Relaxed structures from a DFT study of interstitial Ti in Al2O3 (R-3c)

They can include metastable forms and reference structures, such as a clean host or a free molecule. Learned potentials proposed many of the starting structures, and made any amorphous part.

A periodic cell (Al76O114Ti, charge +4), relaxed in r2SCAN:
191
Lattice="7.1392 9.6176 4.3319 11.8987 -1.3739 -4.3319 -4.7595 10.9915 -4.3319" pbc="T T T"
O 7.876 8.158 -7.607
O 5.484 9.732 -7.596
O 8.043 11.014 -7.509
Al 7.111 9.598 -6.717
Al 7.135 6.86 -6.256
Al 4.744 10.986 -6.246
Al 9.518 10.987 -6.065
O 8.775 4.25 -5.407
O 6.21 5.49 -5.424
O 10.975 5.484 -5.423
O 4.016 6.744 -5.421
O 8.791 6.754 -5.429
O 6.404 8.346 -5.425
O 11.18 8.342 -5.422
O 1.639 8.365 -5.439
O 3.831 9.608 -5.424
O 8.583 9.602 -5.388
O 1.662 10.88 -5.417
O 6.395 10.874 -5.42
O 11.187 10.874 -5.391
O 4.025 12.477 -5.419
O 8.781 12.491 -5.391
O 6.21 13.738 -5.43
O 10.977 13.753 -5.42
O 8.785 15.006 -5.426
Al 7.129 4.128 -4.572
Al 0.008 8.247 -4.584
Al 4.75 8.233 -4.589
Al 9.526 8.216 -4.587
Al 2.39 12.359 -4.569
Al 7.111 12.37 -4.587
Al 11.916 12.383 -4.59
Al 9.514 16.494 -4.588
Al 11.904 4.157 -4.543
Al 4.772 5.506 -4.114
Al 9.515 5.493 -4.086
Al -2.361 9.569 -4.056
Al 2.381 9.61 -4.098
Al 7.12 9.594 -4.092
Al 11.922 9.608 -4.097
Al 4.747 13.741 -4.096
Al 9.511 13.765 -4.094
Al 11.891 17.854 -4.092
Al 11.855 1.365 -3.998
O 8.048 -0.001 -3.259
O 10.22 1.26 -3.255
O 12.645 2.837 -3.274
O 5.682 4.132 -3.263
O 10.445 4.109 -3.259
O 3.11 5.339 -3.26
O 7.868 5.378 -3.251
O 12.635 5.375 -3.253
O 0.73 6.971 -3.264
O 5.483 6.975 -3.261
O 10.252 6.973 -3.254
O -1.446 8.22 -3.259
O 3.296 8.233 -3.267
O 8.058 8.227 -3.257
O 12.826 8.239 -3.255
O 0.722 9.499 -3.27
O 5.482 9.499 -3.253
O 10.254 9.486 -3.291
O 3.097 11.101 -3.258
O 7.848 11.105 -3.284
O 12.64 11.106 -3.265
O 0.894 12.357 -3.272
O 5.673 12.366 -3.253
O 10.45 12.378 -3.288
O 3.094 13.629 -3.257
O 7.853 13.635 -3.257
O 12.628 13.633 -3.255
O 5.479 15.224 -3.256
O 10.242 15.23 -3.25
O 15.017 15.232 -3.259
O 8.057 16.494 -3.265
O 12.825 16.492 -3.251
O 10.242 17.753 -3.265
O 7.854 2.857 -3.247
O -1.665 11.06 -3.183
O -1.61 13.633 -3.183
Al 9.52 10.986 -2.617
Al 4.851 2.777 -2.427
Al 9.504 2.751 -2.401
Al 14.287 2.774 -2.387
Al -2.379 6.874 -2.403
Al 2.374 6.884 -2.425
Al 7.133 6.858 -2.422
Al 11.905 6.865 -2.42
Al 0.02 10.971 -2.392
Al 4.747 10.985 -2.443
Al 14.278 10.979 -2.429
Al 2.382 15.121 -2.409
Al 7.131 15.125 -2.441
Al 11.897 15.123 -2.423
Al 9.532 19.224 -2.421
Al 4.749 8.225 -1.952
Al 9.517 8.214 -1.959
Al 7.117 12.38 -1.963
Al 11.929 12.374 -1.964
Al 4.835 -0.056 -1.92
Al 7.154 4.131 -1.924
Al 11.889 4.127 -1.916
Al 2.436 4.211 -1.901
Al 0.003 8.233 -1.928
Al 14.286 8.236 -1.945
Al 2.377 12.366 -1.934
Al 16.565 12.421 -1.913
Al 0.004 16.497 -1.922
Al 4.752 16.481 -1.941
Al 9.513 16.5 -1.949
O 8.754 9.726 -1.167
O 11.011 10.96 -1.17
O 3.906 1.41 -1.108
O 1.603 2.675 -1.103
O 6.189 2.724 -1.09
O -0.731 4.002 -1.07
O 4.048 3.976 -1.092
O 8.785 4.008 -1.085
O 1.635 5.599 -1.091
O 6.409 5.597 -1.087
O 11.164 5.615 -1.095
O 15.923 5.612 -1.093
O 3.827 6.847 -1.107
O 8.59 6.875 -1.08
O 13.351 6.881 -1.093
O 1.651 8.119 -1.095
O 6.393 8.107 -1.096
O 15.942 8.133 -1.106
O 11.152 8.153 -1.077
O 4.032 9.714 -1.1
O 13.577 9.729 -1.098
O 1.462 10.986 -1.098
O 6.242 10.995 -1.066
O 15.752 10.994 -1.1
O 4.034 12.247 -1.1
O 13.555 12.248 -1.084
O 8.801 12.298 -1.149
O 6.403 13.847 -1.068
O 11.17 13.823 -1.081
O 1.657 13.855 -1.096
O 3.831 15.131 -1.092
O 8.575 15.133 -1.1
O 1.652 16.381 -1.085
O 6.394 16.386 -1.094
O 4.025 18.017 -1.094
O 6.188 19.253 -1.103
Al 9.515 5.492 -0.257
Al 2.369 9.604 -0.259
Al 7.111 9.561 -0.308
Al 11.954 9.608 -0.295
Al 4.72 13.762 -0.294
Al 9.521 13.8 -0.321
Al 4.769 5.51 -0.239
Al 16.625 9.605 -0.225
Al 9.541 10.99 -0.157
Al 2.371 17.85 -0.23
Al 2.39 1.368 0.137
Al 2.388 6.872 0.236
Al 7.135 6.853 0.229
Al 11.9 6.86 0.215
Al 4.715 10.938 0.175
Al 14.284 10.998 0.23
Al 2.37 15.127 0.234
Al 7.106 15.16 0.195
Al 4.796 2.789 0.282
O 5.426 12.445 1.047
O 5.499 4.254 1.081
O 3.306 5.49 1.063
O 8.065 5.508 1.086
O 10.255 6.75 1.065
O 5.49 6.77 1.074
O 3.115 8.355 1.064
O 7.869 8.387 1.083
O 12.594 8.372 1.072
O 5.721 9.645 1.079
O 10.322 9.696 1.09
O 3.11 10.872 1.064
O 8.031 10.928 1.083
O 12.601 10.863 1.081
O 10.244 12.332 1.101
O 3.301 13.744 1.072
O 8.094 13.752 1.068
O 5.489 14.969 1.095
Al 4.739 8.231 1.916
Al 9.516 8.157 1.898
Ti 7.028 12.435 1.873
Al 9.544 10.985 2.162
Al 7.067 9.543 2.421
O 8.795 9.66 3.217
O 6.209 8.223 3.253
O 6.443 11.089 3.265

A periodic cell (Al76O114Ti, charge +2, atomic moments summing to 1.8 μB), relaxed in r2SCAN:
191
Lattice="7.1392 9.6176 4.3319 11.8987 -1.3739 -4.3319 -4.7595 10.9915 -4.3319" pbc="T T T"
O 7.871 8.127 -7.578
O 5.491 9.727 -7.583
O 8.079 10.969 -7.576
Al 7.149 9.607 -6.73
Al 7.13 6.88 -6.266
Al 9.527 10.992 -6.254
Al 4.762 10.957 -6.232
O 8.728 4.225 -5.466
O 6.199 5.518 -5.42
O 10.954 5.485 -5.408
O 4.025 6.761 -5.414
O 8.788 6.76 -5.412
O 1.651 8.356 -5.415
O 6.408 8.36 -5.418
O 11.167 8.352 -5.414
O 3.835 9.609 -5.415
O 8.595 9.623 -5.415
O 1.655 10.881 -5.424
O 6.411 10.886 -5.411
O 11.169 10.878 -5.415
O 8.787 12.48 -5.424
O 10.976 13.739 -5.414
O 8.798 15.003 -5.416
O 4.04 12.444 -5.343
O 6.234 13.766 -5.344
Al 7.048 4.167 -4.576
Al 11.978 4.173 -4.591
Al 4.759 8.24 -4.569
Al 0.003 8.25 -4.576
Al 9.52 8.274 -4.575
Al 2.357 12.352 -4.551
Al 7.161 12.355 -4.553
Al 11.892 12.365 -4.575
Al 9.523 16.488 -4.57
Ti 9.519 2.749 -4.332
Al 11.99 1.329 -4.087
Al 4.732 5.514 -4.089
Al 9.511 5.594 -4.078
Al -2.379 9.621 -4.094
Al 2.376 9.611 -4.088
Al 7.138 9.613 -4.087
Al 11.895 9.616 -4.093
Al 9.526 13.74 -4.089
Al 11.897 17.831 -4.089
Al 4.76 13.741 -3.913
O 8.084 0.011 -3.256
O 12.612 2.869 -3.258
O 7.866 5.367 -3.255
O 12.629 5.386 -3.253
O 8.063 8.238 -3.253
O 5.488 9.501 -3.254
O -1.656 13.629 -3.252
O 15.006 15.219 -3.253
O 8.067 16.49 -3.254
O 10.309 1.271 -3.198
O 7.825 2.816 -3.185
O 5.67 4.127 -3.249
O 10.413 4.162 -3.192
O 3.102 5.386 -3.25
O 0.725 6.981 -3.24
O 5.488 6.979 -3.249
O 10.258 7.005 -3.242
O 3.303 8.243 -3.248
O 12.823 8.248 -3.246
O -1.455 8.252 -3.248
O 0.728 9.505 -3.249
O 10.247 9.51 -3.25
O -1.646 11.1 -3.25
O 3.097 11.096 -3.246
O 7.872 11.098 -3.249
O 12.619 11.102 -3.248
O 0.915 12.364 -3.247
O 5.69 12.352 -3.219
O 10.442 12.366 -3.249
O 3.092 13.626 -3.217
O 7.879 13.622 -3.247
O 12.631 13.625 -3.24
O 5.495 15.24 -3.218
O 10.249 15.227 -3.249
O 12.823 16.482 -3.249
O 10.251 17.752 -3.25
Al 4.745 2.746 -2.396
Al 14.286 2.749 -2.403
Al -2.382 6.905 -2.432
Al 2.384 6.877 -2.409
Al 7.133 6.877 -2.402
Al 11.904 6.881 -2.398
Al -0.004 10.986 -2.406
Al 4.752 10.966 -2.412
Al 9.525 10.991 -2.407
Al 14.249 10.974 -2.429
Al 2.362 15.133 -2.41
Al 7.165 15.12 -2.412
Al 11.891 15.113 -2.409
Al 9.517 19.228 -2.403
Al 9.506 2.75 -2.043
Al 4.756 -0.007 -1.923
Al 2.395 4.124 -1.935
Al 7.103 4.139 -1.9
Al 11.928 4.139 -1.902
Al 4.762 8.239 -1.925
Al 14.273 8.232 -1.934
Al 0.002 8.25 -1.929
Al 9.515 8.251 -1.922
Al 7.157 12.346 -1.921
Al 2.354 12.359 -1.92
Al 11.892 12.365 -1.928
Al -0.006 16.488 -1.924
Al 4.767 16.513 -1.92
Al 9.522 16.492 -1.926
O 4.037 1.484 -1.082
O 1.469 2.743 -1.083
O 6.218 2.746 -1.075
O 4.035 4.011 -1.084
O -0.685 4.055 -1.147
O 1.679 5.612 -1.09
O 6.403 5.616 -1.082
O 11.165 5.605 -1.079
O 15.93 5.603 -1.081
O 3.841 6.874 -1.081
O 8.596 6.867 -1.091
O 13.354 6.865 -1.086
O 1.646 8.128 -1.078
O 6.411 8.132 -1.083
O 11.167 8.127 -1.083
O 15.919 8.108 -1.09
O 4.028 9.723 -1.084
O 8.792 9.729 -1.084
O 13.549 9.727 -1.079
O 1.452 10.988 -1.078
O 6.218 10.978 -1.087
O 10.98 10.99 -1.083
O 15.765 10.952 -1.14
O 4.024 12.239 -1.114
O 13.565 12.244 -1.073
O 8.795 12.25 -1.08
O 11.175 13.85 -1.08
O 1.64 13.856 -1.085
O 6.427 13.853 -1.115
O 3.829 15.126 -1.113
O 8.604 15.114 -1.085
O 1.647 16.381 -1.083
O 6.422 16.383 -1.086
O 4.031 17.978 -1.078
O 6.216 19.236 -1.084
O 8.752 4.018 -1.007
Al 4.76 13.738 -0.419
Al 16.667 9.52 -0.254
Al 2.407 1.356 -0.243
Al 4.755 5.5 -0.237
Al 9.517 5.522 -0.219
Al 2.374 9.615 -0.245
Al 7.144 9.612 -0.244
Al 11.874 9.604 -0.243
Al 9.523 13.735 -0.246
Al 2.381 17.867 -0.245
Al 4.755 2.752 0.247
Al 2.405 6.883 0.243
Al 7.134 6.875 0.244
Al 11.904 6.872 0.245
Al 4.761 10.966 0.219
Al 9.523 10.988 0.237
Al 2.358 15.124 0.221
Al 7.162 15.127 0.218
Al 14.199 10.941 0.26
O 5.527 12.47 1.007
O 3.285 13.713 1.012
O 5.479 15.036 1.011
O 5.483 4.237 1.08
O 3.298 5.498 1.083
O 8.06 5.509 1.087
O 5.487 6.758 1.084
O 10.251 6.765 1.084
O 3.112 8.36 1.083
O 7.867 8.355 1.083
O 12.633 8.359 1.078
O 5.683 9.621 1.092
O 10.437 9.614 1.082
O 3.114 10.883 1.079
O 7.875 10.872 1.082
O 12.599 10.876 1.09
O 10.244 12.477 1.084
O 8.061 13.742 1.075
Al 4.763 8.237 1.922
Al 9.517 8.249 1.925
Al 7.176 12.349 1.9
Al 4.773 13.738 2.042
Al 7.145 9.61 2.402
O 8.79 9.508 3.249
O 6.216 8.249 3.254
O 6.412 11.121 3.255

A periodic cell (Al76O114Ti, atomic moments summing to 1.6 μB), relaxed in r2SCAN:
191
Lattice="7.1392 9.6176 4.3319 11.8987 -1.3739 -4.3319 -4.7595 10.9915 -4.3319" pbc="T T T"
O 7.868 8.132 -7.586
O 5.486 9.655 -7.574
O 8.096 10.97 -7.583
Al 7.144 9.613 -6.742
Al 7.134 6.875 -6.254
Al 4.767 10.957 -6.268
Al 9.525 10.994 -6.261
O 8.686 4.408 -5.423
O 6.182 5.518 -5.413
O 10.98 5.517 -5.443
O 4.017 6.767 -5.411
O 8.792 6.829 -5.421
O 1.649 8.354 -5.413
O 6.411 8.355 -5.409
O 11.176 8.367 -5.418
O 3.836 9.61 -5.406
O 8.597 9.633 -5.415
O 1.648 10.877 -5.412
O 6.412 10.873 -5.401
O 11.172 10.882 -5.419
O 4.042 12.451 -5.361
O 8.794 12.476 -5.412
O 10.979 13.739 -5.413
O 6.236 13.763 -5.359
O 8.798 15.005 -5.405
Al 7.065 4.138 -4.574
Al 11.948 4.177 -4.573
Al 0 8.247 -4.575
Al 4.76 8.246 -4.57
Al 9.524 8.281 -4.574
Al 2.365 12.357 -4.565
Al 7.155 12.357 -4.564
Al 11.896 12.364 -4.575
Al 9.518 16.487 -4.57
Ti 9.519 2.748 -4.331
Al 11.972 1.357 -4.091
Al 4.729 5.52 -4.091
Al 9.497 5.566 -4.09
Al -2.38 9.617 -4.095
Al 2.38 9.615 -4.09
Al 7.137 9.617 -4.093
Al 11.899 9.617 -4.095
Al 9.521 13.742 -4.089
Al 11.893 17.824 -4.091
Al 4.76 13.74 -3.967
O 0.731 6.985 -3.252
O 10.249 7.022 -3.251
O 12.821 8.244 -3.255
O -1.456 8.252 -3.259
O 0.731 9.508 -3.251
O 10.248 9.522 -3.253
O -1.637 11.094 -3.254
O 12.618 11.1 -3.26
O 10.438 12.366 -3.251
O 12.623 13.629 -3.252
O 15.006 15.232 -3.263
O 8.058 -0.02 -3.223
O 10.354 1.081 -3.246
O 7.659 2.861 -3.245
O 12.648 2.867 -3.222
O 5.618 4.161 -3.242
O 10.544 4.302 -3.242
O 3.095 5.393 -3.25
O 7.851 5.399 -3.222
O 12.692 5.419 -3.242
O 5.481 6.993 -3.246
O 3.301 8.247 -3.245
O 8.056 8.256 -3.241
O 5.488 9.508 -3.248
O 3.104 11.1 -3.245
O 7.868 11.103 -3.247
O 0.922 12.366 -3.247
O 5.687 12.358 -3.226
O -1.638 13.626 -3.241
O 3.099 13.627 -3.226
O 7.873 13.625 -3.245
O 5.492 15.233 -3.226
O 10.245 15.223 -3.245
O 8.06 16.486 -3.247
O 12.82 16.472 -3.25
O 10.241 17.738 -3.246
Al 4.753 2.747 -2.41
Al 14.292 2.749 -2.4
Al -2.387 6.905 -2.398
Al 2.38 6.877 -2.403
Al 7.131 6.882 -2.4
Al 11.901 6.877 -2.41
Al 0.001 10.991 -2.407
Al 4.755 10.976 -2.407
Al 9.519 10.993 -2.407
Al 14.249 10.967 -2.399
Al 2.369 15.126 -2.406
Al 7.155 15.117 -2.407
Al 11.892 15.111 -2.403
Al 9.514 19.224 -2.401
Al 9.52 2.751 -2.115
Al 4.759 -0.007 -1.929
Al 2.386 4.124 -1.922
Al 7.104 4.134 -1.935
Al 11.927 4.147 -1.934
Al 4.761 8.245 -1.926
Al 9.513 8.248 -1.929
Al 14.277 8.237 -1.923
Al 0.006 8.256 -1.932
Al 2.364 12.362 -1.924
Al 7.15 12.354 -1.924
Al 11.884 12.365 -1.932
Al 0 16.486 -1.925
Al 4.764 16.503 -1.924
Al 9.517 16.488 -1.926
O 4.044 1.478 -1.083
O 1.519 2.71 -1.09
O 6.21 2.751 -1.069
O -0.525 4.011 -1.091
O 4.03 4.01 -1.077
O 1.686 5.626 -1.081
O 6.404 5.613 -1.073
O 11.175 5.613 -1.069
O 15.929 5.592 -1.079
O 3.851 6.877 -1.079
O 8.595 6.874 -1.08
O 13.356 6.871 -1.078
O 1.659 8.143 -1.091
O 6.41 8.135 -1.081
O 11.157 8.125 -1.083
O 15.928 8.092 -1.082
O 4.031 9.729 -1.085
O 8.787 9.73 -1.087
O 13.487 9.695 -1.09
O 15.638 10.816 -1.095
O 1.458 10.993 -1.085
O 6.218 10.986 -1.086
O 10.964 10.992 -1.086
O 4.027 12.246 -1.104
O 13.528 12.247 -1.112
O 8.789 12.254 -1.084
O 1.646 13.854 -1.086
O 6.419 13.852 -1.104
O 11.156 13.853 -1.091
O 3.832 15.121 -1.104
O 8.596 15.114 -1.084
O 1.651 16.375 -1.084
O 6.415 16.379 -1.085
O 4.031 17.972 -1.084
O 6.218 19.232 -1.087
O 8.761 4.015 -1.027
Al 4.759 13.74 -0.36
Al 2.409 1.35 -0.242
Al 4.76 5.495 -0.238
Al 9.519 5.514 -0.232
Al 16.682 9.547 -0.243
Al 2.378 9.619 -0.24
Al 7.142 9.617 -0.243
Al 11.864 9.604 -0.242
Al 9.518 13.737 -0.239
Al 2.382 17.863 -0.239
Al 4.76 2.751 0.24
Al 2.415 6.883 0.241
Al 7.136 6.871 0.242
Al 11.901 6.869 0.239
Al 14.228 10.938 0.24
Al 4.76 10.974 0.233
Al 9.519 10.992 0.237
Al 2.364 15.122 0.234
Al 7.153 15.122 0.234
O 5.515 12.474 1.031
O 3.285 13.717 1.032
O 5.476 15.026 1.033
O 5.49 4.233 1.084
O 3.315 5.496 1.086
O 8.061 5.502 1.087
O 5.491 6.757 1.087
O 10.248 6.758 1.085
O 12.62 8.345 1.09
O 3.123 8.363 1.082
O 7.869 8.353 1.081
O 5.683 9.613 1.079
O 10.427 9.611 1.079
O 3.103 10.875 1.069
O 7.875 10.874 1.072
O 12.591 10.861 1.08
O 10.248 12.478 1.077
O 8.068 13.737 1.069
Al 4.766 8.24 1.928
Al 9.518 8.243 1.925
Al 7.174 12.353 1.933
Al 4.757 13.737 2.127
Al 7.148 9.605 2.399
O 6.222 8.231 3.24
O 8.797 9.494 3.245
O 6.427 11.088 3.218

A periodic cell (Al76O114Ti, charge +1, atomic moments summing to 0.9 μB), relaxed in r2SCAN:
191
Lattice="7.1392 9.6176 4.3319 11.8987 -1.3739 -4.3319 -4.7595 10.9915 -4.3319" pbc="T T T"
O 7.869 8.13 -7.584
O 5.487 9.677 -7.575
O 8.089 10.969 -7.579
Al 7.148 9.608 -6.735
Al 7.131 6.878 -6.26
Al 9.527 10.994 -6.259
Al 4.764 10.945 -6.25
O 8.707 4.348 -5.431
O 6.19 5.517 -5.417
O 10.974 5.509 -5.435
O 4.02 6.763 -5.411
O 8.791 6.809 -5.42
O 1.649 8.354 -5.414
O 6.41 8.356 -5.411
O 11.173 8.363 -5.417
O 3.834 9.605 -5.406
O 8.596 9.631 -5.415
O 1.65 10.877 -5.416
O 6.412 10.876 -5.405
O 11.172 10.881 -5.419
O 4.042 12.443 -5.362
O 8.792 12.478 -5.416
O 10.977 13.739 -5.414
O 6.238 13.758 -5.364
O 8.797 15.005 -5.408
Al 7.054 4.148 -4.58
Al 11.966 4.187 -4.575
Al 0 8.248 -4.577
Al 4.759 8.24 -4.567
Al 9.524 8.285 -4.574
Al 2.362 12.353 -4.56
Al 7.159 12.354 -4.558
Al 11.895 12.364 -4.575
Al 9.519 16.487 -4.569
Ti 9.519 2.748 -4.326
Al 11.984 1.347 -4.084
Al 4.73 5.516 -4.089
Al 9.502 5.595 -4.101
Al -2.379 9.621 -4.097
Al 2.379 9.613 -4.087
Al 7.137 9.614 -4.089
Al 11.898 9.618 -4.095
Al 9.523 13.74 -4.088
Al 11.894 17.82 -4.089
Al 4.759 13.739 -3.952
O 10.485 4.25 -3.252
O 10.255 7.019 -3.25
O 12.824 8.246 -3.251
O -1.455 8.256 -3.257
O 10.248 9.519 -3.252
O -1.641 11.098 -3.253
O 12.62 11.1 -3.256
O 15.006 15.229 -3.258
O 8.062 16.487 -3.251
O 8.064 -0.013 -3.23
O 10.332 1.143 -3.233
O 7.735 2.849 -3.248
O 12.632 2.871 -3.231
O 5.644 4.145 -3.248
O 3.097 5.388 -3.248
O 7.86 5.387 -3.237
O 12.664 5.406 -3.248
O 0.73 6.984 -3.248
O 5.484 6.985 -3.247
O 3.302 8.245 -3.244
O 8.06 8.249 -3.246
O 0.73 9.507 -3.25
O 5.488 9.504 -3.248
O 3.103 11.098 -3.246
O 7.87 11.1 -3.247
O 0.92 12.366 -3.249
O 5.687 12.356 -3.225
O 10.44 12.366 -3.25
O -1.647 13.629 -3.247
O 3.097 13.626 -3.227
O 7.874 13.625 -3.246
O 12.625 13.627 -3.247
O 5.494 15.234 -3.227
O 10.246 15.223 -3.245
O 12.822 16.474 -3.249
O 10.244 17.742 -3.247
Al 4.749 2.747 -2.405
Al 14.29 2.75 -2.4
Al -2.384 6.914 -2.415
Al 2.382 6.877 -2.406
Al 7.133 6.878 -2.402
Al 11.902 6.882 -2.405
Al 0 10.99 -2.408
Al 4.754 10.972 -2.407
Al 9.521 10.993 -2.406
Al 14.25 10.97 -2.412
Al 2.366 15.127 -2.409
Al 7.158 15.118 -2.408
Al 11.89 15.11 -2.405
Al 9.512 19.222 -2.399
Al 9.529 2.725 -2.098
Al 4.757 -0.007 -1.926
Al 2.389 4.123 -1.927
Al 7.109 4.136 -1.924
Al 11.928 4.144 -1.921
Al 4.761 8.242 -1.924
Al 9.513 8.25 -1.926
Al 14.276 8.232 -1.927
Al 0.007 8.257 -1.933
Al 2.361 12.361 -1.923
Al 7.153 12.352 -1.922
Al 11.887 12.363 -1.932
Al -0.002 16.486 -1.926
Al 4.764 16.506 -1.925
Al 9.519 16.488 -1.925
O 4.041 1.482 -1.084
O 1.494 2.725 -1.084
O 6.218 2.747 -1.078
O -0.601 4.02 -1.084
O 4.033 4.01 -1.081
O 1.681 5.619 -1.084
O 6.406 5.612 -1.078
O 11.169 5.608 -1.079
O 15.929 5.595 -1.08
O 3.846 6.874 -1.08
O 8.596 6.87 -1.087
O 13.354 6.867 -1.081
O 1.654 8.136 -1.084
O 6.411 8.133 -1.082
O 11.161 8.126 -1.084
O 15.923 8.095 -1.082
O 4.03 9.727 -1.082
O 8.788 9.73 -1.085
O 13.515 9.708 -1.085
O 15.696 10.868 -1.081
O 1.457 10.991 -1.081
O 6.217 10.986 -1.082
O 10.971 10.991 -1.084
O 4.025 12.245 -1.104
O 13.545 12.242 -1.102
O 8.791 12.253 -1.081
O 11.165 13.85 -1.085
O 1.645 13.854 -1.085
O 6.421 13.852 -1.105
O 3.831 15.122 -1.106
O 8.599 15.113 -1.083
O 1.649 16.378 -1.085
O 6.416 16.38 -1.086
O 4.031 17.975 -1.084
O 6.217 19.234 -1.087
O 8.768 4.006 -1.036
Al 4.76 13.74 -0.377
Al 2.408 1.354 -0.243
Al 4.76 5.496 -0.238
Al 9.517 5.513 -0.231
Al 16.675 9.519 -0.231
Al 2.377 9.618 -0.242
Al 7.141 9.615 -0.242
Al 11.865 9.603 -0.243
Al 9.52 13.736 -0.241
Al 2.382 17.865 -0.243
Al 4.758 2.751 0.242
Al 2.414 6.884 0.243
Al 7.137 6.872 0.242
Al 11.901 6.869 0.241
Al 14.21 10.927 0.242
Al 4.761 10.974 0.231
Al 9.518 10.991 0.238
Al 2.36 15.125 0.227
Al 7.157 15.125 0.228
O 5.511 12.481 1.036
O 3.28 13.72 1.031
O 5.477 15.035 1.029
O 5.488 4.234 1.081
O 3.308 5.497 1.084
O 8.061 5.501 1.082
O 5.49 6.757 1.085
O 10.248 6.76 1.082
O 3.118 8.362 1.084
O 7.868 8.354 1.082
O 12.625 8.351 1.084
O 5.683 9.617 1.086
O 10.431 9.613 1.079
O 3.11 10.879 1.079
O 7.872 10.876 1.078
O 12.596 10.869 1.084
O 10.244 12.478 1.081
O 8.06 13.74 1.078
Al 4.766 8.238 1.926
Al 9.517 8.245 1.924
Al 7.168 12.352 1.923
Al 4.749 13.762 2.099
Al 7.145 9.609 2.401
O 6.219 8.239 3.246
O 8.794 9.501 3.247
O 6.418 11.1 3.236
